HfW2CrN2 (P4mm)

The starting structure is that of NbCrN (P4/nmm), with Nb replaced by equal parts of Hf and W and half of the Cr replaced by W in one ordered arrangement.

Method
LDA: plane-wave DFT (VASP), gave the structure
PET-OMat-S: machine-learned potential, relaxed for itself

Computing times, on virtual CPUs of a shared server
Method | k-points | One run
LDA (VASP) | 13×13×5 | 6.9 min on 1 CPU
PET-OMat-S | n/a | under 1 s on 1 CPU
One run is the wall time to compute the 6-atom cell from scratch, at fixed geometry with those k-points, plus any analysis of its bands, orbitals and charges, which differs between methods.

The properties listed below are for a state with no moment on Cr. The density of states is a broadened average over interpolated bands, and can be 20% or more from the value at the Fermi level itself.

Structure
data_HfW2CrN2
_symmetry_space_group_name_H-M 'P4mm'
_symmetry_Int_Tables_number 99
_cell_length_a 3.027
_cell_length_b 3.027
_cell_length_c 7.499
_cell_angle_alpha 90
_cell_angle_beta 90
_cell_angle_gamma 90
loop_
_atom_site_label
_atom_site_fract_x
_atom_site_fract_y
_atom_site_fract_z
N1 0 0 0.1392
N2 0.5 0.5 0.8785
Cr1 0 0 0.3952
Hf1 0 0 0.8374
W1 0.5 0.5 0.5795
W2 0.5 0.5 0.1703

Stability
At 0 K, LDA finds no imaginary vibration at the zone centre, though PET-OMat-S finds it unstable, with imaginary vibration in a supercell of 24 atoms (down to 110i cm⁻¹).

Properties
Formation energy (eV/atom): LDA gives −0.898, PET-OMat-S gives −0.599
Volume per atom (Å³): LDA gives 11.45, PET-OMat-S gives 12.00
Bulk modulus (GPa): LDA gives 335, PET-OMat-S gives 289
Density of states at E_F (states/eV per atom): LDA gives 0.35
Shear modulus (GPa): LDA gives 169, PET-OMat-S gives 145
Debye temperature from elasticity (K): LDA gives 492, PET-OMat-S gives 460
Highest phonon at Γ (cm⁻¹): LDA gives 654, PET-OMat-S gives 635

It has no band gap in LDA, and the states at the Fermi level are mainly W d.